Relaxed structures: AuAg4

Films of AuAg4 with (110) faces were cut to different thicknesses. Each has the bulk's composition, and bare surfaces. Indices refer to the conventional cell of the ordered crystal (I4/m). On the cubic axes of the simpler crystal in which Ag and Au aren't told apart, (110) is of the type {210}. The in-plane lattice was held at the bulk's, and all atoms relaxed.

The (110) surface of AuAg4 (I4/m), 4.5 Å film, relaxed in r2SCAN (VASP):
5
Lattice="4.1325 0 0 -2.0663 4.5824 0 0 0 16.626" pbc="T T F"
Ag 2.066 3.703 6.652
Ag 0 1.877 7.34
Au 2.066 0 8.313
Ag 2.066 2.706 9.286
Ag 0 0.879 9.974

The (110) surface of AuAg4 (I4/m), 4.5 Å film, relaxed in PBEsol (VASP):
5
Lattice="4.0729 0 0 -2.0365 4.5266 0 0 0 16.626" pbc="T T F"
Ag 2.036 3.649 6.661
Ag 0 1.844 7.36
Au 2.036 0 8.313
Ag 2.036 2.683 9.266
Ag 0 0.877 9.965

The (110) surface of AuAg4 (I4/m), 9.1 Å film, relaxed in r2SCAN (VASP):
10
Lattice="4.1325 0 0 -2.0663 4.5824 0 0 0 21.1527" pbc="T T F"
Ag 2.066 3.651 6.599
Ag 0 1.847 7.358
Au 2.066 0.038 8.227
Ag 2.066 2.729 9.222
Ag 0 0.897 10.123
Ag 0 3.685 11.03
Ag 2.066 1.853 11.931
Au 2.066 4.544 12.926
Ag 0 2.736 13.795
Ag 2.066 0.931 14.554

The (110) surface of AuAg4 (I4/m), 9.1 Å film, relaxed in PBEsol (VASP):
10
Lattice="4.0729 0 0 -2.0365 4.5266 0 0 0 21.1527" pbc="T T F"
Ag 2.036 3.613 6.64
Ag 0 1.826 7.4
Au 2.036 0.04 8.26
Ag 2.036 2.705 9.236
Ag 0 0.891 10.129
Ag 0 3.636 11.024
Ag 2.036 1.821 11.917
Au 2.036 4.487 12.893
Ag 0 2.701 13.753
Ag 2.036 0.914 14.512

The (110) surface of AuAg4 (I4/m), 13.6 Å film, relaxed in r2SCAN (VASP):
15
Lattice="4.1325 0 0 -2.0663 4.5824 0 0 0 25.6793" pbc="T T F"
Ag 2.066 3.673 6.574
Ag 0 1.865 7.327
Au 2.066 0.048 8.202
Ag 2.066 2.741 9.196
Ag 0 0.913 10.088
Ag 0 3.681 11.003
Ag 2.066 1.848 11.921
Au 0 0 12.84
Ag 0 2.734 13.758
Ag 2.066 0.901 14.677
Ag 2.066 3.669 15.592
Ag 0 1.841 16.483
Au 0 4.534 17.478
Ag 2.066 2.718 18.353
Ag 0 0.909 19.105

The (110) surface of AuAg4 (I4/m), 13.6 Å film, relaxed in PBEsol (VASP):
15
Lattice="4.0729 0 0 -2.0365 4.5266 0 0 0 25.6793" pbc="T T F"
Ag 2.036 3.622 6.655
Ag 0 1.833 7.408
Au 2.036 0.041 8.273
Ag 2.036 2.709 9.247
Ag 0 0.902 10.127
Ag 0 3.634 11.032
Ag 2.036 1.822 11.934
Au 0 0 12.84
Ag 0 2.704 13.745
Ag 2.036 0.893 14.648
Ag 2.036 3.625 15.552
Ag 0 1.817 16.432
Au 0 4.486 17.407
Ag 2.036 2.694 18.271
Ag 0 0.904 19.025
